Trigonal Ba3RuFe2Se9 from first principles

This crystal was modelled from Ba3RuFe2O9 (P-3m1) by replacing O by Se.

How was it computed?
The geometry is from PBEsol (our DFT code, 420 eV cutoff) under symmetry constraints. Single-point runs followed with r2SCAN (GPAW). Values from the hybrid HSE06 (our DFT code) follow a separate relaxation.

Computing times, on virtual CPUs of a shared AMD EPYC server
Method | k-points | One run
PBEsol (our DFT code) | 6×6×4 | 96 s on 2 CPUs
r2SCAN (GPAW) | 6×6×4 | not given
OFR2 (VASP) | 6×6×4 | not given
HSE06 (our DFT code) | 6×6×4 | 2 min on 16 CPUs
One run is the wall time to compute the 15-atom cell from scratch, at fixed geometry with those k-points, plus any analysis of its bands, orbitals and charges, which differs between methods.

A machine-learned potential finds that this structure, once disturbed, distorts and gains at least 89 meV per atom. HSE06 tends to make a metal's bands too wide and its moments too large, so a GGA is often nearer to measurement. The density of states is a broadened average over interpolated bands, and can be 20% or more from the value at the Fermi level itself. The spins were started parallel, and another order may lie lower.

Where are the atoms?
The crystal is trigonal (P-3m1). Its primitive cell in extended XYZ format, in Å:
15
Lattice="6.9166 0 0 -3.4583 5.9899 0 0 0 8.5149" pbc="T T T"
Se 3.458 0 0
Se -1.729 2.995 0
Se 1.729 2.995 0
Se -1.712 4.982 5.697
Se 5.17 1.008 2.818
Se 0 2.017 5.697
Se 3.458 3.973 2.818
Se 1.712 4.982 5.697
Se 1.746 1.008 2.818
Fe 0 3.993 7.153
Fe 3.458 1.997 1.361
Ru 0 0 4.257
Ba 0 0 0
Ba 0 3.993 2.862
Ba 3.458 1.997 5.653

What does the calculation predict?
Method | Formation energy (eV/atom) | Spin moment per atom (μB) | Volume per atom (Å³) | Density of states within 0.4 eV of E_F (states/eV per atom)
PBEsol | −0.780 | 0.62 | 23.52 | 0.98
HSE06 | n/a | 0.91 | n/a | 0.40
r2SCAN | n/a | 0.75 | n/a | 0.68

It has no band gap in PBEsol, and the states at the Fermi level are mainly Se p and Fe d. It has none in HSE06 either. PBEsol+DMFT in the program w2dynamics has no result, as it moved more charge than its fixed density allows.